Orthorhombic Ti2CSi from first principles

The starting structure is that of TiSi (Pmm2), with half of the Si replaced by C in one ordered arrangement.

PBEsol: plane-wave DFT (GPAW), gave the structure
MACE-MPA-0: machine-learned potential, relaxed for itself
r2SCAN: meta-GGA DFT (VASP), at the PBEsol geometry

Computing times, on virtual CPUs of a shared server
Method | k-points | One run
PBEsol (GPAW) | 14×13×6 | 2 min on 2 CPUs
r2SCAN (VASP) | 14×13×6 | not given
MACE-MPA-0 | n/a | under 1 s on 1 CPU
One run is the wall time to compute the 4-atom cell from scratch, at fixed geometry with those k-points, plus any analysis of its bands, orbitals and charges, which differs between methods.

The density of states is a broadened average over interpolated bands, and can be 20% or more from the value at the Fermi level itself. The formation energy's elemental references include diamond-cubic C. The Fermi velocity is from interpolated bands, which at times puts it 10 to 20% too low. The k-mesh alone can make changes of about 3% in the density of states, so its trend here is hardly resolved.

The crystal is orthorhombic, Pmm2 (No. 25), with a = 2.798 Å, b = 2.956 Å, c = 6.432 Å. Its sites are C 1c (1/2, 0, 0.359); Si 1d (1/2, 1/2, 0.837); Ti 1a (0, 0, 0.115), 1b (0, 1/2, 0.487).

Property | PBEsol | MACE-MPA-0 | r2SCAN
Formation energy (eV/atom) | −0.360 | −0.324 | n/a
Volume per atom (Å³) | 13.30 | 13.38 | n/a
Bulk modulus (GPa) | n/a | 124 | n/a
Density of states at E_F (states/eV per atom) | 0.58 | n/a | 0.49
Mean Fermi velocity (10⁵ m/s) | 2.3 | n/a | 2.6

It has no band gap in PBEsol, and the states at the Fermi level are mainly Ti d.

At 0 K, MACE-MPA-0 finds it unstable, with imaginary vibration in a supercell of 32 atoms (down to 53i cm⁻¹).